Relaxed structures: Zr6BI12

One point defect at a time was put into Zr6BI12: Zr vacancy; Zr-on-I antisite (3-fold site); B interstitial. The perfect cell has 38 atoms. Its lattice was held, and the atoms relaxed.

Zr6BI12 (R-3), relaxed in r2SCAN:
{"group": "R-3", "cell": {"a": 14.837, "c": 10.248}, "sites": [["B", "3a", 0, 0, 0], ["I", "18f", 0.0258, 0.4393, 0.6653], ["I", "18f", 0.0504, 0.8749, 0.3203], ["Zr", "18f", 0.0406, 0.8971, 0.869]]}

Zr6BI12 (R-3), relaxed in PBEsol:
{"group": "R-3", "cell": {"a": 14.435, "c": 9.948}, "sites": [["B", "3a", 0, 0, 0], ["I", "18f", 0.0204, 0.4353, 0.665], ["I", "18f", 0.0507, 0.8729, 0.326], ["Zr", "18f", 0.0414, 0.8946, 0.866]]}

A neutral Zr vacancy in Zr6BI12 (R-3), 38-atom cell, relaxed in r2SCAN:
37
Lattice="0 -8.5661 -6.8322 7.4184 -4.283 6.8322 -7.4184 -4.283 6.8322" pbc="T T T"
I 1.701 -10.152 -3.572
I 0.504 -6.242 -3.564
I -2.202 -9.347 -3.541
I 3.385 -11.718 0.008
I -4.511 -9.958 0.005
I 1.025 -3.95 0.044
I -0.538 -10.834 0.131
I 2.209 -7.889 0.128
I -1.707 -6.998 0.149
Zr -5.725 -12.198 1.446
Zr -0.458 -1.803 1.354
Zr 1.433 -9.916 2.032
Zr -1.832 -9.144 2.061
Zr 0.431 -6.747 2.072
I 1.19 -12.507 3.379
I -2.833 -11.523 3.384
I 3.931 -9.52 3.417
B 0.017 -8.649 3.431
I 2.783 -5.625 3.424
I -1.146 -4.716 3.437
I -3.979 -7.622 3.462
Zr -0.428 -10.536 4.805
Zr 1.854 -8.048 4.766
Zr -1.376 -7.304 4.782
Zr 0.542 -15.293 5.41
Zr -5.981 -5.672 5.395
Zr 5.528 -4.611 5.662
I -0.966 -13.048 6.623
I 1.721 -10.168 6.706
I -2.221 -9.274 6.701
I 0.536 -6.337 6.705
I 4.522 -7.126 6.811
B -7.322 -4.316 6.763
I -3.481 -5.311 6.852
I 2.277 -7.944 10.339
I -1.652 -6.94 10.387
I -0.671 -10.749 10.462

A neutral Zr vacancy in Zr6BI12 (R-3), 38-atom cell, relaxed in PBEsol:
37
Lattice="0 -8.3339 -6.6318 7.2174 -4.167 6.6318 -7.2174 -4.167 6.6318" pbc="T T T"
I 0.523 -6.093 -3.459
I 1.677 -9.932 -3.414
I -2.191 -9.026 -3.382
I 3.281 -11.434 0.019
I -4.329 -9.642 -0.013
I 1.014 -3.902 0.049
I -0.536 -10.563 0.073
I 2.188 -7.676 0.067
I -1.671 -6.767 0.081
Zr -5.442 -11.922 1.384
Zr -0.489 -1.781 1.372
Zr 1.415 -9.672 1.952
Zr -1.827 -8.885 1.97
Zr 0.443 -6.507 1.976
I 1.147 -12.228 3.313
I -2.809 -11.242 3.287
I 3.881 -9.291 3.326
B 0.012 -8.382 3.325
I 2.779 -5.425 3.339
I -1.118 -4.486 3.318
I -3.942 -7.378 3.356
Zr -0.444 -10.248 4.69
Zr 1.84 -7.815 4.663
Zr -1.372 -7.043 4.671
Zr -5.812 -5.543 5.228
Zr 0.485 -14.808 5.285
Zr 5.359 -4.588 5.378
I -1.018 -12.674 6.508
I 1.671 -9.914 6.578
I -2.207 -9 6.56
I 4.373 -7.024 6.612
I 0.541 -6.109 6.561
I -3.299 -5.199 6.624
B -7.161 -4.183 6.589
I 2.218 -7.692 10.017
I -1.627 -6.735 10.023
I -0.632 -10.531 10.061

A neutral Zr-on-I antisite (3-fold site) in Zr6BI12 (R-3), 38-atom cell, relaxed in r2SCAN:
38
Lattice="0 -8.5661 -6.8322 7.4184 -4.283 6.8322 -7.4184 -4.283 6.8322" pbc="T T T"
I 0.583 -6.194 -3.577
I 1.692 -10.095 -3.545
I -2.273 -9.179 -3.41
Zr -3.66 -11.214 -1.064
I 3.43 -11.738 0.03
B -7.415 -12.754 0.076
I -0.796 -10.839 0.083
I 2.083 -7.921 0.098
I 1.077 -3.856 0.07
I -1.829 -6.97 0.199
Zr -5.51 -12.166 1.296
Zr 6.028 -11.48 1.379
Zr -0.479 -1.75 1.395
Zr 1.269 -9.875 2.071
Zr -1.933 -9.114 2.15
Zr 0.372 -6.734 2.091
I 3.907 -9.543 3.347
I 1.071 -12.497 3.411
B -0.089 -8.579 3.433
I 2.793 -5.644 3.407
I -2.921 -11.505 3.493
I -4.013 -7.538 3.521
I -1.154 -4.598 3.465
Zr 1.774 -8.048 4.735
Zr -0.496 -10.424 4.793
Zr -1.386 -7.258 4.821
Zr 0.589 -15.227 5.563
Zr -6.041 -5.499 5.574
Zr 5.596 -4.718 5.567
I 1.696 -10.184 6.681
I 0.568 -6.307 6.723
I -2.235 -9.224 6.768
I 4.562 -7.147 6.845
I -0.992 -13.125 6.858
I -3.363 -5.321 6.866
I 2.248 -7.88 10.318
I -1.637 -6.917 10.413
I -0.535 -10.733 10.453

A neutral Zr-on-I antisite (3-fold site) in Zr6BI12 (R-3), 38-atom cell, relaxed in PBEsol:
38
Lattice="0 -8.3339 -6.6318 7.2174 -4.167 6.6318 -7.2174 -4.167 6.6318" pbc="T T T"
I 1.658 -9.841 -3.389
I 0.559 -6.012 -3.398
I -2.242 -8.937 -3.27
Zr -3.449 -10.968 -1.112
I 3.266 -11.411 0.038
I -0.709 -10.578 0.037
B 7.212 -12.425 0.059
I 2.096 -7.683 0.07
I -1.767 -6.748 0.126
I 1.044 -3.841 0.06
Zr -5.344 -11.83 1.294
Zr 5.837 -11.135 1.362
Zr -0.48 -1.759 1.377
Zr 1.285 -9.634 1.995
Zr -1.895 -8.871 2.03
Zr 0.389 -6.485 2.005
I 3.879 -9.288 3.272
B -0.077 -8.329 3.326
I 2.779 -5.419 3.342
I 1.095 -12.216 3.367
I -2.886 -11.226 3.36
I -3.963 -7.305 3.39
I -1.162 -4.371 3.373
Zr 1.764 -7.803 4.643
Zr -0.497 -10.164 4.677
Zr -1.382 -7.021 4.699
Zr 0.57 -14.773 5.374
Zr -5.843 -5.393 5.366
Zr 5.392 -4.609 5.362
I 1.654 -9.917 6.555
I -2.224 -8.971 6.61
I 4.381 -7.011 6.631
I 0.544 -6.086 6.587
I -1.017 -12.713 6.659
I -3.245 -5.235 6.718
I 2.156 -7.668 9.945
I -0.542 -10.482 10.084
I -1.618 -6.697 10.066

A neutral B interstitial in Zr6BI12 (R-3), 38-atom cell, relaxed in r2SCAN:
{"group": "P-1", "cell": {"a": 10.957, "b": 10.957, "c": 10.957, "alpha": 85.23, "beta": 85.23, "gamma": 85.23}, "sites": [["B", "1h", 0.5, 0.5, 0.5], ["B", "2i", 0.0271, 0.9647, 0.9432], ["I", "2i", 0.0385, 0.3434, 0.1134], ["I", "2i", 0.0793, 0.6952, 0.2222], ["I", "2i", 0.1136, 0.0345, 0.3443], ["I", "2i", 0.1656, 0.388, 0.4622], ["I", "2i", 0.1907, 0.724, 0.5682], ["I", "2i", 0.2309, 0.083, 0.6919], ["I", "2i", 0.2702, 0.4194, 0.8051], ["I", "2i", 0.3103, 0.7672, 0.9134], ["I", "2i", 0.3332, 0.1079, 0.0356], ["I", "2i", 0.393, 0.4609, 0.1615], ["I", "2i", 0.4192, 0.8042, 0.2666], ["I", "2i", 0.4694, 0.1624, 0.3922], ["Zr", "2i", 0.0913, 0.8659, 0.79], ["Zr", "2i", 0.1022, 0.1632, 0.9269], ["Zr", "2i", 0.1614, 0.9257, 0.1038], ["Zr", "2i", 0.3356, 0.5734, 0.3894], ["Zr", "2i", 0.3953, 0.3316, 0.5775], ["Zr", "2i", 0.4206, 0.6062, 0.6669]]}

A neutral B interstitial in Zr6BI12 (R-3), 38-atom cell, relaxed in PBEsol:
{"group": "P-1", "cell": {"a": 10.651, "b": 10.651, "c": 10.651, "alpha": 85.32, "beta": 85.32, "gamma": 85.32}, "sites": [["B", "1h", 0.5, 0.5, 0.5], ["B", "2i", 0.0359, 0.058, 0.9721], ["I", "2i", 0.0353, 0.3491, 0.1165], ["I", "2i", 0.0858, 0.6882, 0.2346], ["I", "2i", 0.1109, 0.037, 0.338], ["I", "2i", 0.1565, 0.3904, 0.4702], ["I", "2i", 0.1919, 0.7399, 0.5815], ["I", "2i", 0.2359, 0.0865, 0.6846], ["I", "2i", 0.2752, 0.4378, 0.8136], ["I", "2i", 0.3114, 0.7747, 0.918], ["I", "2i", 0.3484, 0.1162, 0.0395], ["I", "2i", 0.3841, 0.4601, 0.1615], ["I", "2i", 0.418, 0.8097, 0.2655], ["I", "2i", 0.4576, 0.155, 0.3927], ["Zr", "2i", 0.076, 0.8935, 0.8349], ["Zr", "2i", 0.1366, 0.2145, 0.9059], ["Zr", "2i", 0.1678, 0.9255, 0.1039], ["Zr", "2i", 0.3271, 0.5792, 0.3933], ["Zr", "2i", 0.3907, 0.3298, 0.5831], ["Zr", "2i", 0.4265, 0.6156, 0.6672]]}
